Magnetic moments of MgNiC (P6222)

The starting structure is that of MgIrB (P6222), with Ir replaced by Ni, and B replaced by C.

Method
VASP relaxed the atoms and the lattice in PBE, with PBE PAW potentials (C, Mg, Ni_pv), a 520 eV cutoff, Gaussian smearing of 0.1 eV and 6×6×3 k-points along the computed cell's own vectors. The spins are collinear and spin–orbit coupling is left out, so no moment has an orbital part. An atom's moment is the part within a sphere round it, so the atoms' moments needn't add up to the cell's.

Computing times, on virtual CPUs of a shared Intel Xeon server
Method | k-points | Work | Runs | Total CPU time
PBE (VASP) | 6×6×3 | 1 cell of 18 atoms, relaxed | 5 | 36 min
A total includes any relaxation, mostly from another method's geometry, and further runs for band edges, spin states, other properties or references, whose cells and meshes can differ.

A machine-learned potential finds that the relaxed structure, once disturbed, distorts and gains about 205 meV per atom or more. The PBE formation energy is against the pure elements, each relaxed by the same method, and has no fitted corrections. In a test on known compounds, such values lay typically 0.05 eV per atom from measured enthalpies, and over 0.18 in one case of ten.

Structure
The crystal is hexagonal, P6222 (No. 180), with a = 4.918 Å, c = 9.376 Å. These and the sites are of the conventional cell, and the computed one has 18 atoms.

Element | Site | Position | Spin moment in PBE (μB)
C | 6j | 0.1644, 0.5822, 0.1667 | 0.00
Mg | 3c | 1/2, 0, 0 | 0.00
Mg | 3b | 0, 0, 0.1667 | 0.00
Ni | 6f | 1/2, 0, 0.2661 | 0.00

Results
Property | Method and value
Net spin moment of the 18-atom cell | PBE gives 0.00 μB
Formation energy | PBE gives 0.312 eV/atom
Volume | PBE gives 10.91 Å³ per atom

In PBE the state given has no atom with a moment of 0.1 μB or more, and no gap or one of under 0.1 eV. Its spins started with sizes of 1.5 μB on Ni. The crystal was first relaxed from a start with parallel spins, and two other patterns of signs were then tried at that geometry. Both ended with much the same moments as the first. An order that wasn't tried may lie lower. The relaxation kept the symmetry of the atoms and their starting spins. Any distortions of under 0.02 Å were then averaged out.

As the formation energy is positive, the crystal is unstable against its elements in this method.